Relaxed structures: MgZn2Te3

Biaxial strain was applied to MgZn2Te3 in the (001) plane. Positive strain is tensile. The atoms and the rest of the lattice relaxed, so that the only stress is the imposed one.

MgZn2Te3 (Imm2), relaxed in PBE (GPAW):
{"group": "Imm2", "cell": {"a": 4.428, "b": 13.325, "c": 6.297}, "sites": [["Mg", "2b", 0, 0.5, 0.5001], ["Te", "2a", 0, 0, 0.7305], ["Te", "4d", 0, 0.3277, 0.7592], ["Zn", "4d", 0, 0.1688, 0.5005]]}

MgZn2Te3 (Imm2), +1% biaxial strain in the (001) plane, relaxed in r2SCAN (our DFT code):
{"group": "Imm2", "cell": {"a": 4.437, "b": 13.357, "c": 6.179}, "sites": [["Mg", "2b", 0, 0.5, 0.5003], ["Te", "2a", 0, 0, 0.73], ["Te", "4d", 0, 0.3274, 0.7593], ["Zn", "4d", 0, 0.1688, 0.5005]]}

MgZn2Te3 (Imm2), +1% biaxial strain in the (001) plane, relaxed in PBEsol (our DFT code):
{"group": "Imm2", "cell": {"a": 4.403, "b": 13.268, "c": 6.141}, "sites": [["Mg", "2b", 0, 0.5, 0.501], ["Te", "2a", 0, 0, 0.7277], ["Te", "4d", 0, 0.3267, 0.7603], ["Zn", "4d", 0, 0.1688, 0.5003]]}

MgZn2Te3 (Imm2), +2% biaxial strain in the (001) plane, relaxed in r2SCAN (our DFT code):
{"group": "Imm2", "cell": {"a": 4.481, "b": 13.489, "c": 6.105}, "sites": [["Mg", "2b", 0, 0.5, 0.4996], ["Te", "2a", 0, 0, 0.2699], ["Te", "4d", 0, 0.3273, 0.2408], ["Zn", "4d", 0, 0.1686, 0.4995]]}

MgZn2Te3 (Imm2), +2% biaxial strain in the (001) plane, relaxed in PBEsol (our DFT code):
{"group": "Imm2", "cell": {"a": 4.446, "b": 13.399, "c": 6.064}, "sites": [["Mg", "2b", 0, 0.5, 0.5012], ["Te", "2a", 0, 0, 0.7278], ["Te", "4d", 0, 0.3266, 0.7602], ["Zn", "4d", 0, 0.1687, 0.5003]]}

MgZn2Te3 (Imm2), +3% biaxial strain in the (001) plane, relaxed in r2SCAN (our DFT code):
{"group": "Imm2", "cell": {"a": 4.525, "b": 13.621, "c": 6.029}, "sites": [["Mg", "2b", 0, 0.5, 0.5005], ["Te", "2a", 0, 0, 0.7302], ["Te", "4d", 0, 0.3273, 0.7591], ["Zn", "4d", 0, 0.1685, 0.5005]]}

MgZn2Te3 (Imm2), +3% biaxial strain in the (001) plane, relaxed in PBEsol (our DFT code):
{"group": "Imm2", "cell": {"a": 4.49, "b": 13.531, "c": 5.986}, "sites": [["Mg", "2b", 0, 0.5, 0.5014], ["Te", "2a", 0, 0, 0.7278], ["Te", "4d", 0, 0.3265, 0.7601], ["Zn", "4d", 0, 0.1685, 0.5003]]}

MgZn2Te3 (Imm2), +3% biaxial strain in the (001) plane, relaxed in PBE (GPAW):
{"group": "Imm2", "cell": {"a": 4.561, "b": 13.725, "c": 6.077}, "sites": [["Mg", "2b", 0, 0.5, 0.4996], ["Te", "2a", 0, 0, 0.2691], ["Te", "4d", 0, 0.3275, 0.2412], ["Zn", "4d", 0, 0.1685, 0.4995]]}

MgZn2Te3 (Imm2), +3% biaxial strain in the (001) plane, other dimensions held, relaxed in r2SCAN (our DFT code):
{"group": "Imm2", "cell": {"a": 4.525, "b": 13.621, "c": 6.252}, "sites": [["Mg", "2b", 0, 0.5, 0.4994], ["Te", "2a", 0, 0, 0.7296], ["Te", "4d", 0, 0.3273, 0.7595], ["Zn", "4d", 0, 0.1689, 0.501]]}

MgZn2Te3 (Imm2), +3% biaxial strain in the (001) plane, other dimensions held, relaxed in PBEsol (our DFT code):
{"group": "Imm2", "cell": {"a": 4.49, "b": 13.531, "c": 6.216}, "sites": [["Mg", "2b", 0, 0.5, 0.5], ["Te", "2a", 0, 0, 0.7271], ["Te", "4d", 0, 0.3266, 0.7606], ["Zn", "4d", 0, 0.169, 0.5008]]}
